Crystal record: SrPbBr4 (P4/mmm)

SrPbBr4 was derived from BaPbCl4 (P4/mmm) by replacing Ba by Sr, then replacing Cl by Br.

We optimised the atoms and lattice with plane-wave r2SCAN in our DFT code, keeping the symmetry. We then ran the hybrid HSE06 (VASP) on the result. For comparison we relaxed it with PBEsol (VASP).

Computing times, on virtual CPUs of a shared AMD EPYC server
Method | k-points | One run
r2SCAN (our DFT code) | 6×6×4 | 25 s on 1 CPU
PBEsol (VASP) | 6×6×4 | not given
r2SCAN+rVV10 (our DFT code) | 6×6×4 | 16 s on 1 CPU
MS1 (VASP) | 6×6×4 | not given
HSE06 (VASP) | 3×3×2 | not given
DD-r2SCANH (VASP) | 3×3×2 | not given
One run is the wall time to compute the 6-atom cell from scratch, at fixed geometry with those k-points, plus any analysis of its bands, orbitals and charges, which differs between methods. One run of DD-r2SCANH (VASP) leaves out the run for its permittivity.

Spin-orbit coupling is left out of the properties listed below, though the crystal holds Pb. The formation energy's elemental references include the Br2 molecule.

The crystal is tetragonal (P4/mmm). Its primitive cell in JSON:
{"lattice_angstrom": [[5.2219, 0.0, 0.0], [0.0, 5.2219, 0.0], [0.0, 0.0, 7.3837]], "species": ["Br", "Br", "Br", "Br", "Sr", "Pb"], "fractional": [[0.0, 0.5, 0.2507], [0.0, 0.5, 0.7493], [0.5, 0.0, 0.2507], [0.5, 0.0, 0.7493], [0.0, 0.0, 0.0], [0.5, 0.5, 0.5]]}

Property | r2SCAN | HSE06 | PBEsol
Band gap (eV) | 3.04 | 3.56 | 2.48
Formation energy (eV/atom) | −1.845 | n/a | −1.651
Volume per atom (Å³) | 33.56 | n/a | 32.26
Bulk modulus (GPa) | n/a | n/a | 34
Harmonic-mean electron mass (m_e) | 0.384 | n/a | 0.347
Long-wavelength refractive index | 2.01 | n/a | n/a

In r2SCAN the gap is indirect; the valence edge is mainly Br p; the conduction edge is mainly Pb p. The hybrid DD-r2SCANH in the program VASP disagrees on the band gap, giving 4.52 eV.

At 0 K, r2SCAN finds no imaginary vibration at the zone centre.